Magnetic moments of Mg2MnMoO6 (P21/c)

The starting structure is that of Ca2NiWO6 (P21/c), with Ni replaced by Mn, Ca replaced by Mg, and W replaced by Mo.

VASP relaxed the atoms and the lattice in PBE+U, with PBE PAW potentials (O, Mg, Mn_pv, Mo_pv), a 520 eV cutoff, Gaussian smearing of 0.05 eV, U = 3.9 eV on Mn d, U = 4.38 eV on Mo d and 5×4×3 k-points along the computed cell's own vectors. r2SCAN was run once at that geometry, with no U, from the same starting spins. The spins are collinear and spin–orbit coupling is left out, so no moment has an orbital part. An atom's moment is the part within a sphere round it, so the atoms' moments needn't add up to the cell's. In a test, such moments on V to Ni lay typically 0.2 to 0.4 μB from measured ordered moments. In a test, a search of spin orders like the one below ended with antiparallel spins for three in four known antiferromagnets, and with parallel ones for seven in eight ferromagnets.

Computing times, on virtual CPUs of a shared server
Method | k-points | Work | Runs | Total CPU time
PBE+U (VASP) | 5×4×3 | 1 cell of 20 atoms, relaxed | 3 | 42 min
r2SCAN (VASP) | 5×4×3 | 1 cell of 20 atoms, fixed geometry | 1 | 36 min
A total includes any relaxation, mostly from another method's geometry, and further runs for band edges, spin states, other properties or references, whose cells and meshes can differ.

A machine-learned potential finds that the relaxed structure, once disturbed, distorts and gains about 6 meV per atom or more. The PBE+U formation energy is against the pure elements, each relaxed by the same method but with no U on Mn or Mo. It includes the fitted corrections of Wang et al. (2021) that the Materials Project uses: −0.687 eV for each O, −1.668 eV for each Mn and −3.202 eV for each Mo. In a test on known compounds, such values lay typically 0.05 eV per atom from measured enthalpies, and over 0.18 in one case of ten. It doesn't show whether the crystal is stable against other compounds.

The crystal is monoclinic, P21/c (No. 14), with a = 5.209 Å, b = 5.373 Å, c = 9.381 Å, β = 123.6°. These and the sites are of the conventional cell, and the computed one has 20 atoms.

Element | Site | Position | Spin moment in PBE+U (μB) | Spin moment in r2SCAN (μB)
O | 4e | 0.0592, 0.7025, 0.4049 | 0.01 | 0.03
O | 4e | 0.2702, 0.1671, 0.4540 | 0.00 | 0.01
O | 4e | 0.6443, 0.0975, 0.2732 | 0.01 | 0.03
Mg | 4e | 0.7259, 0.4589, 0.2280 | 0.00 | 0.00
Mn | 2b | 1/2, 0, 0 | 4.55 | 4.41
Mo | 2c | 0, 0, 1/2 | 0.21 | 0.25

Net spin moment of the 20-atom cell: PBE+U gives 10.00 μB, r2SCAN gives 9.99 μB
Formation energy: PBE+U gives −2.426 eV/atom
Volume: PBE+U gives 10.93 Å³ per atom

In PBE+U the state given has parallel spins, and a gap at the computed k-points. Its spins started with sizes of 5 μB on Mn and 1 μB on Mo. The crystal was first relaxed from a start with parallel spins, and one other pattern of signs was then tried at that geometry. The first state is the one given. The other had antiparallel spins that cancel, and lay within 1 meV per atom of Mn of it, above or below. So small a difference leaves the true order open. The relaxation kept the symmetry of the atoms and their starting spins. Any distortions of under 0.02 Å were then averaged out.